Orthorhombic CaBiN from first principles

CaBiN was built from CaAsN (P21/m) by replacing As by Bi.

How was it computed?
PBEsol: plane-wave DFT (Quantum ESPRESSO), gave the structure
PET-OMAD-S: machine-learned potential, relaxed for itself
r2SCAN: meta-GGA DFT (VASP), relaxed for itself
SCAN+rVV10: meta-GGA DFT (VASP), relaxed for itself

Computing times, on virtual CPUs of a shared Intel Xeon server
Method | k-points | One run
PBEsol (Quantum ESPRESSO) | 7×9×7 | 4 min on 8 CPUs
r2SCAN (VASP) | 7×9×7 | not given
SCAN+rVV10 (VASP) | 7×9×7 | not given
PET-OMAD-S | n/a | under 1 s on 1 CPU
One run is the wall time to compute the 6-atom cell from scratch, at fixed geometry with those k-points, plus any analysis of its bands, orbitals and charges, which differs between methods.

The cell's proportions changed by 30% as it relaxed. The relaxed crystal lies within 0.1 Å of the higher symmetry P4/nmm. In a test of crystals so near a higher symmetry, about one in twenty had stopped over 1 meV per atom short of its minimum. SCAN+rVV10 is the meta-GGA SCAN with nonlocal correlation for dispersion forces. The density of states is a broadened average over interpolated bands, and can be 20% or more from the value at the Fermi level itself.

Where are the atoms?
Orthorhombic, Pmmn (No. 59, origin choice 1), with a = 4.706 Å, b = 4.771 Å, c = 5.644 Å
N 2a (0, 0, 0.412)
Ca 2b (0, 1/2, 0.494)
Bi 2a (0, 0, 0.028)

What does the calculation predict?
Property | Method and value
Formation energy (eV/atom) | PBEsol gives −0.536, PET-OMAD-S gives −0.560, r2SCAN gives −0.573, SCAN+rVV10 gives −0.591
Volume per atom (Å³) | PBEsol gives 21.12, PET-OMAD-S gives 20.95, r2SCAN gives 21.86, SCAN+rVV10 gives 21.31
Bulk modulus (GPa) | PET-OMAD-S gives 52
Density of states at E_F (states/eV per atom) | PBEsol gives 0.18, r2SCAN gives 0.13, SCAN+rVV10 gives 0.14
Highest phonon at Γ (cm⁻¹) | PBEsol gives 509, PET-OMAD-S gives 531, r2SCAN gives 533

It has no band gap in PBEsol, and the states at the Fermi level are mainly Bi p and N p. Local-orbital LDA in the program SIESTA disagrees on the formation energy, giving −0.819 eV/atom.

What is known of its stability?
At 0 K, PBEsol finds almost no stiffness against one strain.